Relaxed structures: SrZn2F6

In SrZn2F6, a fraction x of the Zn atoms was replaced by Cd. Every composition used one cell of 9 atoms with 2 of these sites, and the atoms and the lattice relaxed.

SrZn2F6 (P-31m), relaxed in SOGGA (VASP):
{"group": "P-31m", "cell": {"a": 5.317, "c": 5.195}, "sites": [["F", "6k", 0, 0.3636, 0.2837], ["Sr", "1a", 0, 0, 0], ["Zn", "2d", "1/3", "2/3", 0.5]]}

SrZn2F6 (P-31m), relaxed in optB88-vdW (VASP):
{"group": "P-31m", "cell": {"a": 5.378, "c": 5.181}, "sites": [["F", "6k", 0, 0.3648, 0.2816], ["Sr", "1a", 0, 0, 0], ["Zn", "2d", "1/3", "2/3", 0.5]]}

SrZn2F6 (P-31m), relaxed in WC (SIESTA):
{"group": "P-31m", "cell": {"a": 5.338, "c": 5.184}, "sites": [["F", "6k", 0, 0.3645, 0.2831], ["Sr", "1a", 0, 0, 0], ["Zn", "2d", "1/3", "2/3", 0.5]]}

SrZnCdF6 (P312), relaxed in PBEsol (our DFT code):
{"group": "P312", "cell": {"a": 5.552, "c": 5.15}, "sites": [["Cd", "1d", "1/3", "2/3", 0.5], ["F", "6l", 0.3651, 0.0249, 0.2786], ["Sr", "1a", 0, 0, 0], ["Zn", "1f", "2/3", "1/3", 0.5]]}

SrZnCdF6 (P312), relaxed in SOGGA (VASP):
{"group": "P312", "cell": {"a": 5.562, "c": 5.149}, "sites": [["Cd", "1d", "1/3", "2/3", 0.5], ["F", "6l", 0.3652, 0.0252, 0.2781], ["Sr", "1a", 0, 0, 0], ["Zn", "1f", "2/3", "1/3", 0.5]]}

SrZnCdF6 (P312), relaxed in optB88-vdW (VASP):
{"group": "P312", "cell": {"a": 5.637, "c": 5.109}, "sites": [["Cd", "1d", "1/3", "2/3", 0.5], ["F", "6l", 0.3664, 0.0251, 0.2755], ["Sr", "1a", 0, 0, 0], ["Zn", "1f", "2/3", "1/3", 0.5]]}

SrZnCdF6 (P312), relaxed in WC (SIESTA):
{"group": "P312", "cell": {"a": 5.591, "c": 5.119}, "sites": [["Cd", "1d", "1/3", "2/3", 0.5], ["F", "6l", 0.366, 0.0247, 0.2777], ["Sr", "1a", 0, 0, 0], ["Zn", "1f", "2/3", "1/3", 0.5]]}

SrCd2F6 (P-31m), relaxed in PBEsol (our DFT code):
{"group": "P-31m", "cell": {"a": 5.797, "c": 5.103}, "sites": [["Cd", "2d", "1/3", "2/3", 0.5], ["F", "6k", 0, 0.3438, 0.2716], ["Sr", "1a", 0, 0, 0]]}

SrCd2F6 (P-31m), relaxed in SOGGA (VASP):
{"group": "P-31m", "cell": {"a": 5.813, "c": 5.097}, "sites": [["Cd", "2d", "1/3", "2/3", 0.5], ["F", "6k", 0, 0.3436, 0.271], ["Sr", "1a", 0, 0, 0]]}

SrCd2F6 (P-31m), relaxed in optB88-vdW (VASP):
{"group": "P-31m", "cell": {"a": 5.912, "c": 5.005}, "sites": [["Cd", "2d", "1/3", "2/3", 0.5], ["F", "6k", 0, 0.3449, 0.2677], ["Sr", "1a", 0, 0, 0]]}

SrCd2F6 (P-31m), relaxed in WC (SIESTA):
{"group": "P-31m", "cell": {"a": 5.858, "c": 5.015}, "sites": [["Cd", "2d", "1/3", "2/3", 0.5], ["F", "6k", 0, 0.3451, 0.2701], ["Sr", "1a", 0, 0, 0]]}
